Relaxed structures: Nb4V2CN5

In Nb4V2CN5, every Nb atom was replaced by Ti, Zr or W. Each began in the structure of Nb4V2CN5, and the atoms and the lattice relaxed within its symmetry.

Ti4V2CN5 (P3m1), relaxed in PBEsol:
{"group": "P3m1", "cell": {"a": 2.869, "c": 15.255}, "sites": [["C", "1a", 0, 0, 0.9994], ["N", "1a", 0, 0, 0.1692], ["N", "1a", 0, 0, 0.3373], ["N", "1a", 0, 0, 0.4975], ["N", "1a", 0, 0, 0.6685], ["N", "1a", 0, 0, 0.8278], ["Ti", "1b", "1/3", "2/3", 0.0833], ["Ti", "1c", "2/3", "1/3", 0.2487], ["Ti", "1c", "2/3", "1/3", 0.5832], ["Ti", "1c", "2/3", "1/3", 0.9187], ["V", "1b", "1/3", "2/3", 0.417], ["V", "1b", "1/3", "2/3", 0.7494]]}

Zr4V2CN5 (P3m1), relaxed in PBEsol:
{"group": "P3m1", "cell": {"a": 3.051, "c": 16.052}, "sites": [["C", "1a", 0, 0, 0.9962], ["N", "1a", 0, 0, 0.1733], ["N", "1a", 0, 0, 0.346], ["N", "1a", 0, 0, 0.4954], ["N", "1a", 0, 0, 0.67], ["N", "1a", 0, 0, 0.8186], ["V", "1b", "1/3", "2/3", 0.4203], ["V", "1b", "1/3", "2/3", 0.7456], ["Zr", "1b", "1/3", "2/3", 0.0836], ["Zr", "1c", "2/3", "1/3", 0.2562], ["Zr", "1c", "2/3", "1/3", 0.5829], ["Zr", "1c", "2/3", "1/3", 0.912]]}

W4V2CN5 (P3m1), relaxed in PBEsol (doubtful: two programs disagree under PBEsol):
{"group": "P3m1", "cell": {"a": 2.864, "c": 16.06}, "sites": [["C", "1a", 0, 0, 0.9975], ["N", "1a", 0, 0, 0.1697], ["N", "1a", 0, 0, 0.3386], ["N", "1a", 0, 0, 0.5002], ["N", "1a", 0, 0, 0.6665], ["N", "1a", 0, 0, 0.8275], ["V", "1b", "1/3", "2/3", 0.4192], ["V", "1b", "1/3", "2/3", 0.7475], ["W", "1b", "1/3", "2/3", 0.0813], ["W", "1c", "2/3", "1/3", 0.2566], ["W", "1c", "2/3", "1/3", 0.5834], ["W", "1c", "2/3", "1/3", 0.9119]]}

W4V2CN5 (P3m1), held on the lattice of Nb4V2CN5, relaxed in r2SCAN:
{"group": "P3m1", "cell": {"a": 2.932, "c": 16.222}, "sites": [["C", "1a", 0, 0, 0.998], ["N", "1a", 0, 0, 0.1694], ["N", "1a", 0, 0, 0.3368], ["N", "1a", 0, 0, 0.501], ["N", "1a", 0, 0, 0.6657], ["N", "1a", 0, 0, 0.8291], ["V", "1b", "1/3", "2/3", 0.4189], ["V", "1b", "1/3", "2/3", 0.7481], ["W", "1b", "1/3", "2/3", 0.0809], ["W", "1c", "2/3", "1/3", 0.2558], ["W", "1c", "2/3", "1/3", 0.5834], ["W", "1c", "2/3", "1/3", 0.9128]]}

W4V2CN5 (P3m1), held on the lattice of Nb4V2CN5, relaxed in PBEsol:
{"group": "P3m1", "cell": {"a": 2.918, "c": 16.043}, "sites": [["C", "1a", 0, 0, 0.9979], ["N", "1a", 0, 0, 0.1697], ["N", "1a", 0, 0, 0.3377], ["N", "1a", 0, 0, 0.5005], ["N", "1a", 0, 0, 0.6661], ["N", "1a", 0, 0, 0.8283], ["V", "1b", "1/3", "2/3", 0.4189], ["V", "1b", "1/3", "2/3", 0.7477], ["W", "1b", "1/3", "2/3", 0.0813], ["W", "1c", "2/3", "1/3", 0.2563], ["W", "1c", "2/3", "1/3", 0.5833], ["W", "1c", "2/3", "1/3", 0.9123]]}
